Relaxed structures: Ba2LaAg6

The outermost plane of Ag on both faces of a (10-10) film of Ba2LaAg6 was replaced by Cd, Au or Hg. The film has 9 atoms in its cell. They relaxed, at the in-plane lattice that an earlier step gave it.

A (10-10) film of Ba2LaAg6, about 7 Å thick ({11-20} on the underlying hexagonal axes), relaxed in PBEsol:
9
Lattice="8.3155 0 0 0 3.9625 0 0 0 17.7943" pbc="T T F"
Ba 0 0 6.585
Ag 2.829 1.981 6.614
Ag 5.486 1.981 6.614
La 4.158 0 8.897
Ag 1.379 1.981 8.897
Ag 6.936 1.981 8.897
Ba 0 0 11.21
Ag 2.829 1.981 11.181
Ag 5.486 1.981 11.181

A (10-10) film of Ba2LaAg6, about 7 Å thick ({11-20} on the underlying hexagonal axes), relaxed in r2SCAN:
9
Lattice="8.3155 0 0 0 3.9625 0 0 0 17.7943" pbc="T T F"
Ba 0 0 6.508
Ag 2.821 1.981 6.555
Ag 5.494 1.981 6.555
La 4.158 0 8.897
Ag 1.391 1.981 8.897
Ag 6.924 1.981 8.897
Ag 2.821 1.981 11.239
Ag 5.494 1.981 11.239
Ba 0 0 11.286

A (10-10) film of Ba2LaAg6, about 7 Å thick ({11-20} on the underlying hexagonal axes), with Cd for the outermost Ag, relaxed in PBEsol:
9
Lattice="8.3155 0 0 0 3.9625 0 0 0 17.6252" pbc="T T F"
Ba 0 0 6.444
Cd 2.794 1.981 6.366
Cd 5.522 1.981 6.366
La 4.158 0 8.813
Ag 1.401 1.981 8.813
Ag 6.914 1.981 8.813
Ba 0 0 11.181
Cd 2.794 1.981 11.259
Cd 5.522 1.981 11.259

A (10-10) film of Ba2LaAg6, about 7 Å thick ({11-20} on the underlying hexagonal axes), with Cd for the outermost Ag, relaxed in r2SCAN:
9
Lattice="8.3155 0 0 0 3.9625 0 0 0 17.6252" pbc="T T F"
Ba 0 0 6.317
Cd 2.791 1.981 6.301
Cd 5.524 1.981 6.301
La 4.158 0 8.813
Ag 1.406 1.981 8.813
Ag 6.91 1.981 8.813
Ba 0 0 11.308
Cd 2.791 1.981 11.324
Cd 5.524 1.981 11.324

A (10-10) film of Ba2LaAg6, about 7 Å thick ({11-20} on the underlying hexagonal axes), with Au for the outermost Ag, relaxed in PBEsol:
9
Lattice="8.3155 0 0 0 3.9625 0 0 0 17.6252" pbc="T T F"
Ba 0 0 6.456
Au 2.826 1.981 6.615
Au 5.489 1.981 6.615
La 4.158 0 8.813
Ag 1.322 1.981 8.813
Ag 6.994 1.981 8.813
Au 2.826 1.981 11.011
Au 5.489 1.981 11.011
Ba 0 0 11.169

A (10-10) film of Ba2LaAg6, about 7 Å thick ({11-20} on the underlying hexagonal axes), with Au for the outermost Ag, relaxed in r2SCAN:
9
Lattice="8.3155 0 0 0 3.9625 0 0 0 17.6252" pbc="T T F"
Ba 0 0 6.377
Au 2.813 1.981 6.561
Au 5.503 1.981 6.561
La 4.158 0 8.813
Ag 1.329 1.981 8.813
Ag 6.987 1.981 8.813
Au 2.813 1.981 11.064
Au 5.503 1.981 11.064
Ba 0 0 11.248

A (10-10) film of Ba2LaAg6, about 7 Å thick ({11-20} on the underlying hexagonal axes), with Hg for the outermost Ag, relaxed in PBEsol:
9
Lattice="8.3155 0 0 0 3.9625 0 0 0 17.6252" pbc="T T F"
Ba 0 0 6.377
Hg 2.754 1.981 6.351
Hg 5.561 1.981 6.351
La 4.158 0 8.813
Ag 1.373 1.981 8.813
Ag 6.942 1.981 8.813
Ba 0 0 11.248
Hg 2.754 1.981 11.274
Hg 5.561 1.981 11.274

A (10-10) film of Ba2LaAg6, about 7 Å thick ({11-20} on the underlying hexagonal axes), with Hg for the outermost Ag, relaxed in r2SCAN:
9
Lattice="8.3155 0 0 0 3.9625 0 0 0 17.6252" pbc="T T F"
Ba 0 0 6.268
Hg 2.748 1.981 6.285
Hg 5.568 1.981 6.285
La 4.158 0 8.813
Ag 1.381 1.981 8.813
Ag 6.935 1.981 8.813
Hg 2.748 1.981 11.34
Hg 5.568 1.981 11.34
Ba 0 0 11.357
